Relaxed structures: LiLa2RuO6

In LiLa2RuO6, every La atom was replaced by Y, Pr or Sm. Each began in the structure of LiLa2RuO6, and the atoms and the lattice relaxed within its symmetry.

LiLa2RuO6 (P21/c), spin-polarized, relaxed in r2SCAN (VASP):
{"group": "P2_1/c", "cell": {"a": 5.546, "b": 5.646, "c": 9.593, "beta": 125.24}, "sites": [["La", "4e", 0.2403, 0.0473, 0.7489], ["Li", "2a", 0, 0, 0], ["O", "4e", 0.176, 0.1982, 0.4586], ["O", "4e", 0.2601, 0.7178, 0.4563], ["O", "4e", 0.3383, 0.0199, 0.2578], ["Ru", "2d", 0.5, 0, 0.5]]}

LiLa2RuO6 (P21/c), spin-polarized, relaxed in PBEsol (VASP):
{"group": "P2_1/c", "cell": {"a": 5.49, "b": 5.648, "c": 9.503, "beta": 125.18}, "sites": [["La", "4e", 0.2388, 0.0534, 0.7489], ["Li", "2a", 0, 0, 0], ["O", "4e", 0.1718, 0.1957, 0.4579], ["O", "4e", 0.2617, 0.716, 0.4552], ["O", "4e", 0.3387, 0.021, 0.2567], ["Ru", "2d", 0.5, 0, 0.5]]}

LiY2RuO6 (P21/c), spin-polarized, relaxed in PBEsol (VASP):
{"group": "P2_1/c", "cell": {"a": 5.22, "b": 5.662, "c": 9.055, "beta": 124.27}, "sites": [["Li", "2a", 0, 0, 0], ["O", "4e", 0.1395, 0.181, 0.4454], ["O", "4e", 0.2643, 0.7052, 0.4373], ["O", "4e", 0.3727, 0.0428, 0.2546], ["Ru", "2d", 0.5, 0, 0.5], ["Y", "4e", 0.2258, 0.0806, 0.7478]]}

LiY2RuO6 (P21/c), held on the lattice of LiLa2RuO6, spin-polarized, relaxed in r2SCAN (VASP):
{"group": "P2_1/c", "cell": {"a": 5.545, "b": 5.645, "c": 9.593, "beta": 125.23}, "sites": [["Li", "2a", 0, 0, 0], ["O", "4e", 0.1524, 0.1841, 0.4421], ["O", "4e", 0.2507, 0.7117, 0.4268], ["O", "4e", 0.394, 0.0538, 0.267], ["Ru", "2d", 0.5, 0, 0.5], ["Y", "4e", 0.225, 0.0684, 0.7449]]}

LiY2RuO6 (P21/c), held on the lattice of LiLa2RuO6, spin-polarized, relaxed in PBEsol (VASP):
{"group": "P2_1/c", "cell": {"a": 5.49, "b": 5.648, "c": 9.503, "beta": 125.18}, "sites": [["Li", "2a", 0, 0, 0], ["O", "4e", 0.1503, 0.1835, 0.4418], ["O", "4e", 0.2507, 0.7115, 0.4263], ["O", "4e", 0.3946, 0.0538, 0.2661], ["Ru", "2d", 0.5, 0, 0.5], ["Y", "4e", 0.2239, 0.0711, 0.7452]]}
